Relaxed structures: RuCoAl2

In RuCoAl2, one Co atom in 12 (site 3 of 3) was replaced by Fe or Au. All runs used one cell of 48 atoms, in which the atoms and the lattice relaxed.

RuCoAl2 (P4mm), relaxed in r2SCAN:
{"group": "P4mm", "cell": {"a": 2.913, "c": 17.449}, "sites": [["Al", "1a", 0, 0, 0.1667], ["Al", "1a", 0, 0, 0.3283], ["Al", "1a", 0, 0, 0.5013], ["Al", "1a", 0, 0, 0.6737], ["Al", "1a", 0, 0, 0.8345], ["Al", "1a", 0, 0, 0.9955], ["Co", "1b", 0.5, 0.5, 0.2471], ["Co", "1b", 0.5, 0.5, 0.756], ["Co", "1b", 0.5, 0.5, 0.9135], ["Ru", "1b", 0.5, 0.5, 0.0807], ["Ru", "1b", 0.5, 0.5, 0.4134], ["Ru", "1b", 0.5, 0.5, 0.5893]]}

RuCoAl2 (P4mm), relaxed in PBEsol:
{"group": "P4mm", "cell": {"a": 2.909, "c": 17.42}, "sites": [["Al", "1a", 0, 0, 0.167], ["Al", "1a", 0, 0, 0.328], ["Al", "1a", 0, 0, 0.5013], ["Al", "1a", 0, 0, 0.674], ["Al", "1a", 0, 0, 0.8346], ["Al", "1a", 0, 0, 0.9951], ["Co", "1b", 0.5, 0.5, 0.2473], ["Co", "1b", 0.5, 0.5, 0.7559], ["Co", "1b", 0.5, 0.5, 0.9135], ["Ru", "1b", 0.5, 0.5, 0.0808], ["Ru", "1b", 0.5, 0.5, 0.4134], ["Ru", "1b", 0.5, 0.5, 0.5891]]}

RuCoAl2 (P4mm), relaxed in r2SCAN+rVV10:
{"group": "P4mm", "cell": {"a": 2.907, "c": 17.416}, "sites": [["Al", "1b", 0.5, 0.5, 0.1668], ["Al", "1b", 0.5, 0.5, 0.3283], ["Al", "1b", 0.5, 0.5, 0.5013], ["Al", "1b", 0.5, 0.5, 0.6738], ["Al", "1b", 0.5, 0.5, 0.8345], ["Al", "1b", 0.5, 0.5, 0.9954], ["Co", "1a", 0, 0, 0.2471], ["Co", "1a", 0, 0, 0.756], ["Co", "1a", 0, 0, 0.9135], ["Ru", "1a", 0, 0, 0.0807], ["Ru", "1a", 0, 0, 0.4134], ["Ru", "1a", 0, 0, 0.5893]]}

Fe substituting for Co (site 3 of 3) in RuCoAl2 (P4mm), 1 in 12, relaxed in r2SCAN:
{"group": "I4mm", "cell": {"a": 5.824, "c": 34.934}, "sites": [["Al", "8c", 0.2489, 0.2489, 0.6663], ["Al", "8c", 0.249, 0.249, 0.5862], ["Al", "8c", 0.2496, 0.2496, 0.9994], ["Al", "8c", 0.2498, 0.2498, 0.2523], ["Al", "8c", 0.2499, 0.2499, 0.8327], ["Al", "8c", 0.25, 0.25, 0.4131], ["Co", "2a", 0, 0, 0.1265], ["Co", "2a", 0, 0, 0.2933], ["Co", "2a", 0, 0, 0.3719], ["Co", "2a", 0, 0, 0.7934], ["Co", "2a", 0, 0, 0.8721], ["Co", "4b", 0, 0.5, 0.1264], ["Co", "4b", 0, 0.5, 0.2933], ["Co", "4b", 0, 0.5, 0.372], ["Fe", "2a", 0, 0, 0.6264], ["Ru", "2a", 0, 0, 0.0436], ["Ru", "2a", 0, 0, 0.2094], ["Ru", "2a", 0, 0, 0.4553], ["Ru", "2a", 0, 0, 0.5431], ["Ru", "2a", 0, 0, 0.7099], ["Ru", "2a", 0, 0, 0.9553], ["Ru", "4b", 0, 0.5, 0.0432], ["Ru", "4b", 0, 0.5, 0.2098], ["Ru", "4b", 0, 0.5, 0.4554]]}

Fe substituting for Co (site 3 of 3) in RuCoAl2 (P4mm), 1 in 12, relaxed in PBEsol:
{"group": "I4mm", "cell": {"a": 5.818, "c": 34.853}, "sites": [["Al", "8c", 0.2496, 0.2496, 0.5863], ["Al", "8c", 0.2496, 0.2496, 0.9994], ["Al", "8c", 0.2496, 0.2496, 0.6663], ["Al", "8c", 0.2498, 0.2498, 0.2524], ["Al", "8c", 0.2499, 0.2499, 0.4129], ["Al", "8c", 0.25, 0.25, 0.8327], ["Co", "2a", 0, 0, 0.1264], ["Co", "2a", 0, 0, 0.2933], ["Co", "2a", 0, 0, 0.372], ["Co", "2a", 0, 0, 0.7933], ["Co", "2a", 0, 0, 0.8721], ["Co", "4b", 0, 0.5, 0.1263], ["Co", "4b", 0, 0.5, 0.2933], ["Co", "4b", 0, 0.5, 0.3721], ["Fe", "2a", 0, 0, 0.6263], ["Ru", "2a", 0, 0, 0.0435], ["Ru", "2a", 0, 0, 0.2094], ["Ru", "2a", 0, 0, 0.4555], ["Ru", "2a", 0, 0, 0.5433], ["Ru", "2a", 0, 0, 0.7096], ["Ru", "2a", 0, 0, 0.9553], ["Ru", "4b", 0, 0.5, 0.0431], ["Ru", "4b", 0, 0.5, 0.2097], ["Ru", "4b", 0, 0.5, 0.4555]]}

Fe substituting for Co (site 3 of 3) in RuCoAl2 (P4mm), 1 in 12, relaxed in r2SCAN+rVV10:
{"group": "I4mm", "cell": {"a": 5.811, "c": 34.868}, "sites": [["Al", "8c", 0.2489, 0.2489, 0.6663], ["Al", "8c", 0.249, 0.249, 0.5863], ["Al", "8c", 0.2496, 0.2496, 0.9994], ["Al", "8c", 0.2498, 0.2498, 0.2523], ["Al", "8c", 0.2499, 0.2499, 0.8327], ["Al", "8c", 0.25, 0.25, 0.413], ["Co", "2a", 0, 0, 0.1264], ["Co", "2a", 0, 0, 0.2933], ["Co", "2a", 0, 0, 0.372], ["Co", "2a", 0, 0, 0.7934], ["Co", "2a", 0, 0, 0.8721], ["Co", "4b", 0, 0.5, 0.1264], ["Co", "4b", 0, 0.5, 0.2933], ["Co", "4b", 0, 0.5, 0.372], ["Fe", "2a", 0, 0, 0.6264], ["Ru", "2a", 0, 0, 0.0436], ["Ru", "2a", 0, 0, 0.2094], ["Ru", "2a", 0, 0, 0.4553], ["Ru", "2a", 0, 0, 0.543], ["Ru", "2a", 0, 0, 0.7099], ["Ru", "2a", 0, 0, 0.9553], ["Ru", "4b", 0, 0.5, 0.0432], ["Ru", "4b", 0, 0.5, 0.2098], ["Ru", "4b", 0, 0.5, 0.4554]]}

Au substituting for Co (site 3 of 3) in RuCoAl2 (P4mm), 1 in 12, relaxed in r2SCAN:
{"group": "I4mm", "cell": {"a": 5.868, "c": 34.91}, "sites": [["Al", "8c", 0.24, 0.24, 0.0834], ["Al", "8c", 0.2401, 0.2401, 0.1691], ["Al", "8c", 0.2477, 0.2477, 0.7529], ["Al", "8c", 0.2479, 0.2479, 0.4985], ["Al", "8c", 0.2495, 0.2495, 0.9132], ["Al", "8c", 0.2495, 0.2495, 0.333], ["Au", "2a", 0, 0, 0.6264], ["Co", "2a", 0, 0, 0.1264], ["Co", "2a", 0, 0, 0.2937], ["Co", "2a", 0, 0, 0.3722], ["Co", "2a", 0, 0, 0.7937], ["Co", "2a", 0, 0, 0.8719], ["Co", "4b", 0, 0.5, 0.1264], ["Co", "4b", 0, 0.5, 0.2937], ["Co", "4b", 0, 0.5, 0.372], ["Ru", "2a", 0, 0, 0.0406], ["Ru", "2a", 0, 0, 0.2123], ["Ru", "2a", 0, 0, 0.4548], ["Ru", "2a", 0, 0, 0.5434], ["Ru", "2a", 0, 0, 0.7096], ["Ru", "2a", 0, 0, 0.9551], ["Ru", "4b", 0, 0.5, 0.0425], ["Ru", "4b", 0, 0.5, 0.2105], ["Ru", "4b", 0, 0.5, 0.4548]]}

Au substituting for Co (site 3 of 3) in RuCoAl2 (P4mm), 1 in 12, relaxed in PBEsol:
{"group": "I4mm", "cell": {"a": 5.858, "c": 34.864}, "sites": [["Al", "8c", 0.2399, 0.2399, 0.1688], ["Al", "8c", 0.24, 0.24, 0.0836], ["Al", "8c", 0.2474, 0.2474, 0.7531], ["Al", "8c", 0.2477, 0.2477, 0.4985], ["Al", "8c", 0.2494, 0.2494, 0.333], ["Al", "8c", 0.2495, 0.2495, 0.913], ["Au", "2a", 0, 0, 0.6264], ["Co", "2a", 0, 0, 0.1263], ["Co", "2a", 0, 0, 0.2936], ["Co", "2a", 0, 0, 0.3722], ["Co", "2a", 0, 0, 0.7938], ["Co", "2a", 0, 0, 0.8719], ["Co", "4b", 0, 0.5, 0.1264], ["Co", "4b", 0, 0.5, 0.2938], ["Co", "4b", 0, 0.5, 0.372], ["Ru", "2a", 0, 0, 0.0404], ["Ru", "2a", 0, 0, 0.2125], ["Ru", "2a", 0, 0, 0.4548], ["Ru", "2a", 0, 0, 0.5434], ["Ru", "2a", 0, 0, 0.7094], ["Ru", "2a", 0, 0, 0.9552], ["Ru", "4b", 0, 0.5, 0.0425], ["Ru", "4b", 0, 0.5, 0.2104], ["Ru", "4b", 0, 0.5, 0.4549]]}

Au substituting for Co (site 3 of 3) in RuCoAl2 (P4mm), 1 in 12, relaxed in r2SCAN+rVV10:
{"group": "I4mm", "cell": {"a": 5.855, "c": 34.844}, "sites": [["Al", "8c", 0.2401, 0.2401, 0.0835], ["Al", "8c", 0.2401, 0.2401, 0.169], ["Al", "8c", 0.2478, 0.2478, 0.7529], ["Al", "8c", 0.2479, 0.2479, 0.4985], ["Al", "8c", 0.2495, 0.2495, 0.9131], ["Al", "8c", 0.2495, 0.2495, 0.333], ["Au", "2a", 0, 0, 0.6264], ["Co", "2a", 0, 0, 0.1264], ["Co", "2a", 0, 0, 0.2936], ["Co", "2a", 0, 0, 0.3722], ["Co", "2a", 0, 0, 0.7937], ["Co", "2a", 0, 0, 0.8719], ["Co", "4b", 0, 0.5, 0.1264], ["Co", "4b", 0, 0.5, 0.2937], ["Co", "4b", 0, 0.5, 0.372], ["Ru", "2a", 0, 0, 0.0406], ["Ru", "2a", 0, 0, 0.2123], ["Ru", "2a", 0, 0, 0.4548], ["Ru", "2a", 0, 0, 0.5434], ["Ru", "2a", 0, 0, 0.7096], ["Ru", "2a", 0, 0, 0.9551], ["Ru", "4b", 0, 0.5, 0.0425], ["Ru", "4b", 0, 0.5, 0.2105], ["Ru", "4b", 0, 0.5, 0.4549]]}
